Relaxed structures: SiO2

Films of SiO2 with (100) faces were cut to different thicknesses. Each has the bulk's composition, and bare surfaces. The in-plane lattice was held at the bulk's, and all atoms relaxed.

The (100) surface of SiO2 (P21), 4.3 Å film, relaxed in r2SCAN (VASP):
12
Lattice="8.2214 0 0 0 5.0646 0 0 0 16.4116" pbc="T T F"
O 0.362 3.845 7.088
O 3.735 3.847 7.088
O 6.159 2.697 7.508
Si 4.643 2.815 8.019
Si 7.675 2.814 8.019
O 4.103 1.311 8.206
O 8.214 1.309 8.206
Si 0.533 4.869 8.393
Si 3.564 4.871 8.393
O 2.048 4.987 8.904
O 4.473 3.84 9.323
O 7.846 3.838 9.323

The (100) surface of SiO2 (P21), 4.3 Å film, relaxed in PBEsol (GPAW):
12
Lattice="8.3251 0 0 0 5.0699 0 0 0 16.4116" pbc="T T F"
O 0.372 3.85 7.073
O 3.775 3.847 7.073
O 6.237 2.701 7.476
Si 4.71 2.823 8.013
Si 7.763 2.825 8.013
O 4.157 1.31 8.205
O 8.319 1.313 8.206
Si 0.547 4.87 8.398
Si 3.601 4.868 8.398
O 2.074 4.991 8.936
O 4.535 3.843 9.339
O 7.938 3.846 9.338

The (100) surface of SiO2 (P21), 13.0 Å film, relaxed in r2SCAN (VASP):
36
Lattice="8.2214 0 0 0 5.0646 0 0 0 25.0944" pbc="T T F"
O 0.748 3.368 7.161
O 3.887 4.818 7.424
O 6.252 3.534 7.879
Si 7.875 3.156 8.207
Si 4.752 3.705 8.249
Si 3.439 0.795 8.59
O 4.021 2.294 8.561
O 7.686 1.633 8.856
O 1.973 0.72 9.135
Si 0.41 0.572 9.586
O 8.073 4.133 9.561
O 4.471 4.826 9.677
O 0.42 0.925 11.195
Si 4.609 5.025 11.361
O 3.63 1.216 11.592
O 6.126 0.249 11.788
O 4.021 3.717 12.042
Si 7.64 0.439 12.342
Si 3.529 2.356 12.752
O 8.132 4.143 13.052
O 2.015 2.547 13.306
O 7.741 1.579 13.502
Si 0.498 2.835 13.733
O 4.531 1.87 13.9
O 0.36 3.034 15.417
Si 4.521 2.223 15.509
O 3.962 3.727 15.533
O 6.084 2.075 15.96
O 3.575 1.162 16.238
O 8.132 0.502 16.534
Si 7.55 2 16.504
Si 0.641 4.155 16.846
Si 3.764 4.704 16.887
O 2.141 4.326 17.216
O 7.998 3.042 17.671
O 4.859 4.492 17.933

The (100) surface of SiO2 (P21), 13.0 Å film, relaxed in PBEsol (GPAW):
36
Lattice="8.3251 0 0 0 5.0699 0 0 0 25.0944" pbc="T T F"
O 0.752 3.534 7.155
O 3.928 4.813 7.397
O 6.33 3.554 7.835
Si 7.977 3.209 8.189
Si 4.82 3.705 8.235
Si 3.482 0.779 8.593
O 4.077 2.287 8.554
O 7.801 1.645 8.78
O 2 0.717 9.138
Si 0.409 0.585 9.559
O 8.131 4.147 9.604
O 4.523 4.817 9.679
O 0.423 0.992 11.179
Si 4.673 5.058 11.374
O 3.694 1.276 11.546
O 6.209 0.277 11.773
O 4.068 3.777 12.123
Si 7.747 0.431 12.317
Si 3.585 2.368 12.778
O 8.23 4.091 12.971
O 2.047 2.521 13.321
O 7.856 1.523 13.548
Si 0.511 2.81 13.72
O 4.585 1.806 13.915
O 0.361 3.052 15.416
Si 4.571 2.213 15.536
O 3.968 3.722 15.491
O 6.162 2.081 15.957
O 3.638 1.154 16.314
O 8.239 0.512 16.54
Si 7.645 2.02 16.501
Si 0.657 4.164 16.859
Si 3.815 4.659 16.905
O 2.168 4.315 17.259
O 8.09 3.055 17.697
O 4.915 4.334 17.939
